Crystal record: LaAgSi (I-4m2)

This crystal was built from LaAuSi (I-4m2) by replacing Au by Ag.

Method
We optimised the atoms and lattice with plane-wave r2SCAN in our DFT code, keeping the symmetry. For comparison we relaxed it with PBEsol (our DFT code).

Computing times, on virtual CPUs of a shared AMD EPYC server
Method | k-points | One run
r2SCAN (our DFT code) | 9×9×9 | 1.7 min on 1 CPU
PBEsol (our DFT code) | 9×9×9 | 55 s on 1 CPU
r2SCAN+D4 (VASP) | 9×9×9 | not given
HSE06 (our DFT code) | 7×7×7 | 67 s on 6 CPUs
One run is the wall time to compute the 6-atom cell from scratch, at fixed geometry with those k-points, plus any analysis of its bands, orbitals and charges, which differs between methods.

The plasma energy is the unscreened one, from the bands' slopes on the Fermi surface, which was sampled on a fine grid of its own, and not on the k-mesh. It is not the plasmon's energy, which is shifted by transitions between bands. Among metals that have been measured, Drude fits to optical data mostly come within 10% of such values for simple and noble metals. They are up to about 40% lower for transition metals and their compounds, and lower still for strongly correlated ones. The mean over directions is a root mean square, and can be far from the value in any one direction: here the values in the basal plane and along c differ by a factor of up to 1.7. The resistivity is only the part that phonons cause in a perfect, ordered crystal, by the Boltzmann equation with harmonic phonons and no thermal expansion. In tests, half of 74 compounds measured 1.1 to 2 times r2SCAN's value, or 1.2 to 2.1 times PBEsol's, in part from their defects. A quarter measured more, carbides often several times as much, and a few about a third less than was computed. With a mean free path under about 3 nm a real metal's resistivity begins to saturate. That is left out, and may be why PBEsol puts titanium's and vanadium's about 25% high. Vanadium's is 60% high in r2SCAN, which makes its coupling too strong. The mean over directions is the inverse of the mean conductivity, and is near a polycrystal's value.

Properties
Formation energy (eV/atom): r2SCAN gives −0.560, PBEsol gives −0.538
Volume per atom (Å³): r2SCAN gives 23.87, PBEsol gives 23.00
Resistivity from phonons at 300 K (mean over directions), in μΩ cm: r2SCAN gives 108.6, PBEsol gives 101.9
Drude plasma energy (mean over directions), in eV: r2SCAN gives 2.63, PBEsol gives 2.80

It has no band gap in r2SCAN. It has none in HSE06 either. VdW-DF2 in the program VASP disagrees on the volume per atom, giving 25.93 Å³.

Stability
At 0 K, r2SCAN finds no imaginary vibration in a supercell of 162 atoms.

Structure
data_LaAgSi
_symmetry_space_group_name_H-M 'I-4m2'
_symmetry_Int_Tables_number 119
_cell_length_a 4.34
_cell_length_b 4.34
_cell_length_c 15.206
_cell_angle_alpha 90
_cell_angle_beta 90
_cell_angle_gamma 90
loop_
_atom_site_label
_atom_site_fract_x
_atom_site_fract_y
_atom_site_fract_z
Si1 0.5 0 0.1717
La1 0 0 0
La2 0 0.5 0.25
Ag1 0 0 0.4112